Relaxed structures: CoAu5In2

In CoAu5In2, every Co atom was replaced by Ni, Cu, Pd or Ag. Each began in the structure of CoAu5In2, and the atoms and the lattice relaxed within its symmetry.

CoAu5In2 (Pmm2), spin-polarized, relaxed in PBEsol (VASP):
{"group": "Pmm2", "cell": {"a": 4.635, "b": 5.842, "c": 5.041}, "sites": [["Au", "1b", 0, 0.5, 0.6788], ["Au", "2g", 0, 0.2416, 0.1727], ["Au", "2h", 0.5, 0.2393, 0.8336], ["Co", "1c", 0.5, 0, 0.3277], ["In", "1a", 0, 0, 0.6517], ["In", "1d", 0.5, 0.5, 0.3293]]}

NiAu5In2 (Pmm2), relaxed in PBEsol (VASP):
{"group": "Pmm2", "cell": {"a": 4.653, "b": 5.834, "c": 5.009}, "sites": [["Au", "1b", 0, 0.5, 0.6764], ["Au", "2g", 0, 0.243, 0.1719], ["Au", "2h", 0.5, 0.2397, 0.8335], ["In", "1a", 0, 0, 0.6514], ["In", "1d", 0.5, 0.5, 0.3293], ["Ni", "1c", 0.5, 0, 0.332]]}

CuAu5In2 (Pmm2), relaxed in PBEsol (VASP):
{"group": "Pmm2", "cell": {"a": 4.612, "b": 5.917, "c": 5.069}, "sites": [["Au", "1b", 0, 0.5, 0.6809], ["Au", "2g", 0, 0.2425, 0.1773], ["Au", "2h", 0.5, 0.2406, 0.8311], ["Cu", "1c", 0.5, 0, 0.3141], ["In", "1a", 0, 0, 0.6592], ["In", "1d", 0.5, 0.5, 0.329]]}

PdAu5In2 (Pmm2), relaxed in PBEsol (VASP):
{"group": "Pmm2", "cell": {"a": 4.711, "b": 5.707, "c": 5.193}, "sites": [["Au", "1b", 0, 0.5, 0.6623], ["Au", "2g", 0, 0.2487, 0.1597], ["Au", "2h", 0.5, 0.2459, 0.8428], ["In", "1a", 0, 0, 0.6479], ["In", "1d", 0.5, 0.5, 0.3372], ["Pd", "1c", 0.5, 0, 0.3475]]}

AgAu5In2 (Pmm2), relaxed in PBEsol (VASP):
{"group": "Pmm2", "cell": {"a": 4.683, "b": 5.957, "c": 5.121}, "sites": [["Ag", "1c", 0.5, 0, 0.3271], ["Au", "1b", 0, 0.5, 0.6706], ["Au", "2g", 0, 0.25, 0.1705], ["Au", "2h", 0.5, 0.2466, 0.8306], ["In", "1a", 0, 0, 0.6722], ["In", "1d", 0.5, 0.5, 0.3279]]}

AgAu5In2 (Pmm2), held on the lattice of CoAu5In2, relaxed in r2SCAN (VASP):
{"group": "Pmm2", "cell": {"a": 4.66, "b": 6.016, "c": 5.053}, "sites": [["Ag", "1c", 0.5, 0, 0.3272], ["Au", "1b", 0, 0.5, 0.6699], ["Au", "2g", 0, 0.2493, 0.1734], ["Au", "2h", 0.5, 0.2465, 0.8278], ["In", "1a", 0, 0, 0.6765], ["In", "1d", 0.5, 0.5, 0.324]]}

AgAu5In2 (Pmm2), held on the lattice of CoAu5In2, relaxed in PBEsol (VASP):
{"group": "Pmm2", "cell": {"a": 4.635, "b": 5.839, "c": 5.044}, "sites": [["Ag", "1c", 0.5, 0, 0.3291], ["Au", "1b", 0, 0.5, 0.6693], ["Au", "2g", 0, 0.2497, 0.1703], ["Au", "2h", 0.5, 0.2468, 0.8309], ["In", "1a", 0, 0, 0.6706], ["In", "1d", 0.5, 0.5, 0.3287]]}
